Computed properties of CaTlSbBr3Cl3 (P1)

CaTlSbBr3Cl3 was derived from CaTlSbCl6 (P312) by replacing 50% of the Cl by Br in an ordered pattern.

Method
The geometry is from r2SCAN (our DFT code, 500 eV cutoff). Single-point runs followed with the hybrid HSE06 (our DFT code). Values from PBEsol (our DFT code) follow a separate relaxation.

Computing times, on virtual CPUs of a shared AMD EPYC server
Method | k-points | One run
r2SCAN (our DFT code) | 4×4×4 | 2 min on 1 CPU
PBEsol (our DFT code) | 4×4×4 | 1.8 min on 1 CPU
MVS (VASP) | 4×4×4 | not given
r2SCAN+SOC (our DFT code) | 4×4×4 | 2.6 min on 2 CPUs
ωB97X (VASP) | 2×2×2 | not given
HSE06 (our DFT code) | 2×2×2 | 62 s on 1 CPU
One run is the wall time to compute the 9-atom cell from scratch, at fixed geometry with those k-points, plus any analysis of its bands, orbitals and charges, which differs between methods.

Spin-orbit coupling is left out of the properties listed below, though the crystal holds Sb and Tl. The formation energy's elemental references include the Br2 molecule.

Structure
The crystal is triclinic (P1). Its primitive cell in POSCAR format:
CaTlSbBr3Cl3
1.0
7.1792 -0.0253 -0.0074
-3.6114 6.2766 0.0368
-0.0071 0.0374 6.9594
Br Cl Ca Sb Tl
3 3 1 1 1
Direct
0.3799 0.0059 0.7538
0.9975 0.6342 0.2591
0.3619 0.3517 0.2656
0.9987 0.3761 0.7181
0.6386 0.6216 0.7127
0.6457 0.0098 0.2988
0.341 0.6682 0.5051
0.6701 0.3328 0.501
0.9665 0.9997 0.9857

Stability
At 0 K, r2SCAN finds a vibration that is very soft or unstable.

Properties
Property | r2SCAN | HSE06 | PBEsol
Band gap (eV) | 3.14 | 3.57 | 2.74
Formation energy (eV/atom) | −1.518 | n/a | −1.367
Volume per atom (Å³) | 34.77 | n/a | 33.61
Bulk modulus (GPa) | n/a | n/a | 15
Harmonic-mean electron mass (m_e) | 1.095 | n/a | n/a
Harmonic-mean hole mass (m_e) | 1.69 | n/a | 1.52

In r2SCAN the gap is indirect; the valence edge is mainly Br p and Cl p. ωB97X typically makes a semiconductor's gap 4.2 eV too wide. The hybrid ωB97X in the program VASP disagrees on the band gap, giving 7.69 eV.